Relaxed structures: Ta2N

Films of Ta2N with (11-20) faces were cut to different thicknesses. Each has the bulk's composition, and bare surfaces. The in-plane lattice was held at the bulk's, and all atoms relaxed.

The (11-20) surface of Ta2N (P-31m), 5.3 Å film, relaxed in r2SCAN:
18
Lattice="4.9337 0 0 0 9.1607 0 0 0 17.3862" pbc="T T F"
Ta 1.26 3.035 6.701
Ta 1.26 6.125 6.701
Ta 1.094 0 6.821
N 2.445 1.506 7.338
N 4.916 4.58 7.254
N 2.445 7.655 7.338
Ta 3.768 3.019 8.11
Ta 3.768 6.142 8.11
Ta 3.607 0 8.267
Ta 1.327 4.58 9.119
Ta 1.166 1.561 9.277
Ta 1.166 7.599 9.277
N 2.488 3.075 10.048
N 2.488 6.086 10.048
N 0.018 0 10.132
Ta 3.839 4.58 10.565
Ta 3.674 1.545 10.685
Ta 3.674 7.616 10.685

The (11-20) surface of Ta2N (P-31m), 5.3 Å film, relaxed in PBEsol:
18
Lattice="4.9134 0 0 0 9.1157 0 0 0 17.3862" pbc="T T F"
Ta 1.238 3.04 6.727
Ta 1.238 6.075 6.727
Ta 1.136 0 6.803
N 2.454 1.508 7.321
N 4.86 4.558 7.281
N 2.454 7.608 7.321
Ta 3.732 3.006 8.138
Ta 3.732 6.109 8.138
Ta 3.618 0 8.231
Ta 1.182 1.552 9.248
Ta 1.295 4.558 9.155
Ta 1.182 7.564 9.248
N 0.053 0 10.105
N 2.46 3.05 10.065
N 2.46 6.066 10.065
Ta 3.778 4.558 10.584
Ta 3.675 1.517 10.659
Ta 3.675 7.598 10.659

The (11-20) surface of Ta2N (P-31m), 7.9 Å film, relaxed in r2SCAN:
27
Lattice="4.9337 0 0 0 9.1607 0 0 0 20.0177" pbc="T T F"
Ta 1.163 0 6.717
Ta 1.216 3.055 6.706
Ta 1.216 6.105 6.706
N 2.472 1.52 7.304
N 4.849 4.58 7.286
N 2.472 7.641 7.304
Ta 3.686 0 8.152
Ta 3.697 3.039 8.177
Ta 3.697 6.121 8.177
Ta 1.238 4.58 9.144
Ta 1.198 1.53 9.182
Ta 1.198 7.63 9.182
N 0 0 10.009
N 2.467 3.057 10.009
N 2.467 6.104 10.009
Ta 3.735 1.53 10.835
Ta 3.735 7.63 10.835
Ta 3.695 4.58 10.874
Ta 1.237 3.039 11.841
Ta 1.237 6.121 11.841
Ta 1.248 0 11.866
N 2.462 1.52 12.713
N 0.084 4.58 12.732
N 2.462 7.641 12.713
Ta 3.771 0 13.301
Ta 3.717 3.055 13.312
Ta 3.717 6.105 13.312

The (11-20) surface of Ta2N (P-31m), 7.9 Å film, relaxed in PBEsol:
27
Lattice="4.9134 0 0 0 9.1157 0 0 0 20.0177" pbc="T T F"
Ta 1.172 0 6.736
Ta 1.211 3.047 6.727
Ta 1.211 6.069 6.727
N 2.471 1.514 7.308
N 4.821 4.558 7.303
N 2.471 7.602 7.308
Ta 3.671 0 8.171
Ta 3.68 3.024 8.196
Ta 3.68 6.092 8.196
Ta 1.198 1.522 9.183
Ta 1.234 4.558 9.153
Ta 1.198 7.594 9.183
N 0 0 10.009
N 2.457 3.039 10.009
N 2.457 6.077 10.009
Ta 3.715 1.522 10.835
Ta 3.715 7.594 10.835
Ta 3.68 4.558 10.864
Ta 1.243 0 11.847
Ta 1.233 3.024 11.822
Ta 1.233 6.092 11.822
N 2.442 1.514 12.71
N 0.092 4.558 12.715
N 2.442 7.602 12.71
Ta 3.741 0 13.282
Ta 3.703 3.047 13.291
Ta 3.703 6.069 13.291

The (11-20) surface of Ta2N (P-31m), 10.5 Å film, relaxed in r2SCAN:
36
Lattice="4.9337 0 0 0 9.1607 0 0 0 22.6491" pbc="T T F"
Ta 1.166 0 6.708
Ta 1.216 3.053 6.701
Ta 1.216 6.108 6.701
N 2.479 1.524 7.296
N 4.839 4.58 7.279
N 2.479 7.636 7.296
Ta 3.684 0 8.156
Ta 3.694 3.033 8.188
Ta 3.694 6.128 8.188
Ta 1.235 4.58 9.119
Ta 1.195 1.531 9.155
Ta 1.195 7.629 9.155
N 4.904 0 9.992
N 2.479 3.057 10.005
N 2.479 6.104 10.005
Ta 3.712 1.52 10.862
Ta 3.721 4.58 10.87
Ta 3.712 7.641 10.862
Ta 1.213 0 11.779
Ta 1.222 3.061 11.787
Ta 1.222 6.1 11.787
N 2.455 1.523 12.645
N 2.455 7.637 12.645
N 0.029 4.58 12.657
Ta 3.699 0 13.53
Ta 3.739 3.049 13.494
Ta 3.739 6.112 13.494
Ta 1.239 1.547 14.461
Ta 1.25 4.58 14.493
Ta 1.239 7.613 14.461
N 0.095 0 15.37
N 2.454 3.056 15.353
N 2.454 6.105 15.353
Ta 3.718 1.527 15.949
Ta 3.768 4.58 15.941
Ta 3.718 7.633 15.949

The (11-20) surface of Ta2N (P-31m), 10.5 Å film, relaxed in PBEsol:
36
Lattice="4.9134 0 0 0 9.1157 0 0 0 22.6491" pbc="T T F"
Ta 1.185 0 6.731
Ta 1.21 3.045 6.732
Ta 1.21 6.071 6.732
N 2.485 1.519 7.303
N 4.81 4.558 7.305
N 2.485 7.597 7.303
Ta 3.671 0 8.178
Ta 3.677 3.022 8.216
Ta 3.677 6.094 8.216
Ta 1.228 4.558 9.142
Ta 1.201 1.523 9.162
Ta 1.201 7.593 9.162
N 4.894 0 9.995
N 2.465 3.04 10.015
N 2.465 6.076 10.015
Ta 3.698 1.512 10.864
Ta 3.699 4.558 10.879
Ta 3.698 7.604 10.864
Ta 1.214 0 11.77
Ta 1.216 3.046 11.785
Ta 1.216 6.07 11.785
N 2.448 1.518 12.634
N 2.448 7.598 12.634
N 0.02 4.558 12.654
Ta 3.685 0 13.507
Ta 3.713 3.035 13.487
Ta 3.713 6.081 13.487
Ta 1.237 1.536 14.433
Ta 1.237 7.579 14.433
Ta 1.243 4.558 14.471
N 0.104 0 15.344
N 2.428 3.039 15.347
N 2.428 6.077 15.347
Ta 3.704 1.513 15.917
Ta 3.728 4.558 15.919
Ta 3.704 7.603 15.917
